Relaxed structures: Ti2AlN

The crystal structure of Ti2AlN was changed from P63/mmc to R3m or R-3m. The composition was held, and the atoms and the lattice relaxed within each structure's symmetry.

Ti2AlN (R3m), relaxed in r2SCAN+rVV10 (our DFT code):
{"group": "R3m", "cell": {"a": 2.962, "c": 20.543}, "sites": [["Al", "3a", 0, 0, 0.4424], ["N", "3a", 0, 0, 0.6104], ["Ti", "3a", 0, 0, 0], ["Ti", "3a", 0, 0, 0.2194]]}

Ti2AlN (R-3m), relaxed in r2SCAN (our DFT code):
{"group": "R-3m", "cell": {"a": 2.974, "c": 20.649}, "sites": [["Al", "3a", 0, 0, 0], ["N", "3b", 0, 0, 0.5], ["Ti", "6c", 0, 0, 0.2231]]}

Ti2AlN (R-3m), relaxed in LDA (VASP):
{"group": "R-3m", "cell": {"a": 2.942, "c": 20.36}, "sites": [["Al", "3a", 0, 0, 0], ["N", "3b", 0, 0, 0.5], ["Ti", "6c", 0, 0, 0.2229]]}

Ti2AlN (R-3m), relaxed in r2SCAN+rVV10 (our DFT code):
{"group": "R-3m", "cell": {"a": 2.968, "c": 20.618}, "sites": [["Al", "3a", 0, 0, 0], ["N", "3b", 0, 0, 0.5], ["Ti", "6c", 0, 0, 0.2232]]}
